Relaxed structures: Pb6Se5S

In Pb6Se5S, every Pb atom was replaced by Mg, Cd or Sn. Each began in the structure of Pb6Se5S, and the atoms and the lattice relaxed within its symmetry.

Mg6Se5S (P-62m), relaxed in r2SCAN (VASP):
{"group": "P-62m", "cell": {"a": 6.597, "c": 6.359}, "sites": [["Mg", "6i", 0, 0.676, 0.2475], ["S", "1a", 0, 0, 0], ["Se", "2c", "1/3", "2/3", 0], ["Se", "3g", 0, 0.3338, 0.5]]}

Mg6Se5S (P-62m), relaxed in PBEsol (VASP):
{"group": "P-62m", "cell": {"a": 6.576, "c": 6.347}, "sites": [["Mg", "6i", 0, 0.6765, 0.2474], ["S", "1a", 0, 0, 0], ["Se", "2c", "1/3", "2/3", 0], ["Se", "3g", 0, 0.3346, 0.5]]}

Cd6Se5S (P-62m), relaxed in r2SCAN (VASP):
{"group": "P-62m", "cell": {"a": 6.917, "c": 6.631}, "sites": [["Cd", "6i", 0, 0.6765, 0.2472], ["S", "1a", 0, 0, 0], ["Se", "2c", "1/3", "2/3", 0], ["Se", "3g", 0, 0.3339, 0.5]]}

Cd6Se5S (P-62m), relaxed in PBEsol (VASP):
{"group": "P-62m", "cell": {"a": 6.866, "c": 6.548}, "sites": [["Cd", "6i", 0, 0.677, 0.247], ["S", "1a", 0, 0, 0], ["Se", "2c", "1/3", "2/3", 0], ["Se", "3g", 0, 0.3347, 0.5]]}

Sn6Se5S (P-62m), unstable to distortion according to a learned potential, relaxed in PBEsol (VASP):
{"group": "P-62m", "cell": {"a": 6.986, "c": 7.41}, "sites": [["S", "1a", 0, 0, 0], ["Se", "2c", "1/3", "2/3", 0], ["Se", "3g", 0, 0.3389, 0.5], ["Sn", "6i", 0, 0.675, 0.2473]]}

Sn6Se5S (P-62m), held on the lattice of Pb6Se5S, relaxed in r2SCAN (VASP):
{"group": "P-62m", "cell": {"a": 7.359, "c": 7.519}, "sites": [["S", "1b", 0, 0, 0.5], ["Se", "2d", "1/3", "2/3", 0.5], ["Se", "3f", 0, 0.6632, 0], ["Sn", "6i", 0, 0.3262, 0.2526]]}

Sn6Se5S (P-62m), held on the lattice of Pb6Se5S, relaxed in PBEsol (VASP):
{"group": "P-62m", "cell": {"a": 7.256, "c": 7.446}, "sites": [["S", "1b", 0, 0, 0.5], ["Se", "2d", "1/3", "2/3", 0.5], ["Se", "3f", 0, 0.6625, 0], ["Sn", "6i", 0, 0.3257, 0.2528]]}
